RuCoP3 (P-4c2)

The starting structure is that of Ru2Si3 (P-4c2), with the Ru on one of its sites replaced by Co, and Si replaced by P.

VASP relaxed the atoms and the lattice in PBE, with PBE PAW potentials (P, Co, Ru_pv), a 520 eV cutoff, Gaussian smearing of 0.1 eV and 5×5×3 k-points along the computed cell's own vectors. The spins are collinear and spin–orbit coupling is left out, so no moment has an orbital part. An atom's moment is the part within a sphere round it, so the atoms' moments needn't add up to the cell's.

Computing times, on virtual CPUs of a shared server
Method | k-points | Work | Runs | Total CPU time
PBE (VASP) | 5×5×3 | 1 cell of 20 atoms, relaxed | 7 | 91 min
A total includes any relaxation, mostly from another method's geometry, and further runs for band edges, spin states, other properties or references, whose cells and meshes can differ.

A machine-learned potential finds that the relaxed structure, once disturbed, distorts and gains about 160 meV per atom or more. The atoms moved far, or the cell changed much in shape, as it relaxed. So its bonds may not be those of the starting structure. The PBE formation energy is against the pure elements, each relaxed by the same method, and has no fitted corrections. In a test on known compounds, such values lay typically 0.05 eV per atom from measured enthalpies, and over 0.18 in one case of ten. It doesn't show whether the crystal is stable against other compounds.

Net spin moment of the 20-atom cell: PBE gives 0.00 μB
Formation energy: PBE gives −0.105 eV/atom
Volume: PBE gives 13.61 Å³ per atom

In PBE the state given has no atom with a moment of 0.1 μB or more, and no gap or one of under 0.1 eV. Its spins started with sizes of 2.5 μB on Co. The crystal was first relaxed from a start with parallel spins, and two other patterns of signs were then tried at that geometry. Both ended with much the same moments as the first. An order that wasn't tried may lie lower. The relaxation kept the symmetry of the atoms and their starting spins. Any distortions of under 0.02 Å were then averaged out.

The crystal is tetragonal, P-4c2 (No. 116), with a = 5.150 Å, c = 10.264 Å. These and the sites are of the conventional cell, and the computed one has 20 atoms.

Element | Site | Position | Spin moment in PBE (μB)
P | 4f | 0.1703, 0.1703, 3/4 | 0.00
P | 8j | 0.1860, 0.3472, 0.1003 | 0.00
Co | 4i | 1/2, 0, 0.0828 | 0.00
Ru | 2c | 0, 0, 0 | 0.00
Ru | 2b | 1/2, 1/2, 1/4 | 0.00